RhPt2AlGa (Cmmm)

This crystal was modelled from RhPt2Al2 (Cmmm) by making a 1 + 1 superlattice of Al and Ga (001) planes (on the ordered crystal's own axes).

The geometry is from r2SCAN (VASP, 450 eV cutoff) under symmetry constraints. Single-point runs followed with the hybrid HSE06 (VASP). Values from PBEsol (VASP) and the machine-learned potential PET-OMat-S follow a separate relaxation.

Computing times, on virtual CPUs of a shared Intel Xeon server
Method | k-points | One run
r2SCAN (VASP) | 12×6×12 | not given
r2SCAN (GPAW) | 12×6×12 | 15 min on 8 CPUs
PBEsol (VASP) | 12×6×12 | not given
MGGAC (VASP) | 12×6×12 | not given
revTPSS (VASP) | 12×6×12 | not given
HSE06 (VASP) | 12×6×12 | not given
PET-OMat-S | n/a | under 1 s on 1 CPU
PBEsol+DMFT (w2dynamics) | 12×6×12 | not given
One run is the wall time to compute the 10-atom cell from scratch, at fixed geometry with those k-points, plus any analysis of its bands, orbitals and charges, which differs between methods. HSE06 (VASP) takes its exact exchange from every second k-point along each axis. DMFT's k-points and times are for primitive cells, which can have fewer atoms, and one run covers its bands and all the iterations of its loop.

HSE06 tends to make a metal's bands too wide and its moments too large, so a GGA is often nearer to measurement. The density of states is a broadened average over interpolated bands, and can be 20% or more from the value at the Fermi level itself. A review of the runs doubts the density of states from PBEsol (VASP), r2SCAN (VASP), MGGAC (VASP), revTPSS (VASP) and HSE06 (VASP), as the k-mesh, or the interpolation on it, may be too coarse.

{"space_group": "Cmmm (No. 65)", "abc_angstrom": [2.932, 16.815, 5.927], "angles": [90, 90, 90], "sites": [["Ga", "4j", 0, 0.4071, 0.5], ["Al", "4i", 0, 0.409, 0], ["Rh", "4k", 0, 0, 0.2499], ["Pt", "8n", 0, 0.1792, 0.2467]]}

Property | r2SCAN | HSE06 | PBEsol | PET-OMat-S
Formation energy (eV/atom) | −0.776 | n/a | −0.709 | −0.710
Volume per atom (Å³) | 14.61 | n/a | 14.44 | 15.02
Bulk modulus (GPa) | n/a | n/a | n/a | 175
Density of states within 0.4 eV of E_F (states/eV per atom) | 0.27 | 0.19 | 0.29 | n/a

It has no band gap in r2SCAN, and the states at the Fermi level are mainly Pt d and Rh d. It has none in HSE06 either. Dynamical mean-field theory (PBEsol+DMFT in w2dynamics; U = 4.5 eV and J = 0.67 eV on Rh d) describes the paramagnet at 600 K. Such results depend on U and J. The paramagnet is a Fermi liquid. It has a mass enhancement of 1.0 and no large unscreened d moment.

At 0 K, PET-OMat-S finds no imaginary vibration in a supercell of 80 atoms.